Relaxed structures: Zr3Si3N8

In Zr3Si3N8, every Zr atom was replaced by Ge, Sn or Hf. Each began in the structure of Zr3Si3N8, and the atoms and the lattice relaxed within its symmetry.

Sn3Si3N8 (R3), relaxed in PBEsol (VASP):
{"group": "R3", "cell": {"a": 9.759, "c": 6.184}, "sites": [["N", "3a", 0, 0, 0.0586], ["N", "3a", 0, 0, 0.5454], ["N", "9b", 0.011, 0.5518, 0.5121], ["N", "9b", 0.0193, 0.4836, 0.9488], ["Si", "9b", 0.043, 0.8341, 0.0907], ["Sn", "9b", 0.0657, 0.2233, 0.5805]]}

Hf3Si3N8 (R3), relaxed in r2SCAN (VASP):
{"group": "R3", "cell": {"a": 9.184, "c": 6.671}, "sites": [["Hf", "9b", 0.0932, 0.5386, 0.229], ["N", "3a", 0, 0, 0.0779], ["N", "3a", 0, 0, 0.4994], ["N", "9b", 0.0266, 0.5812, 0.5316], ["N", "9b", 0.1258, 0.3356, 0.2733], ["Si", "9b", 0.0551, 0.8374, 0.107]]}

Ge3Si3N8 (R3), held on the lattice of Zr3Si3N8, relaxed in r2SCAN (VASP):
{"group": "R3", "cell": {"a": 9.241, "c": 6.714}, "sites": [["Ge", "9b", 0.0562, 0.2196, 0.5808], ["N", "3a", 0, 0, 0.0664], ["N", "3a", 0, 0, 0.56], ["N", "9b", 0.0228, 0.5586, 0.492], ["N", "9b", 0.0266, 0.4757, 0.9619], ["Si", "9b", 0.0467, 0.8344, 0.0898]]}
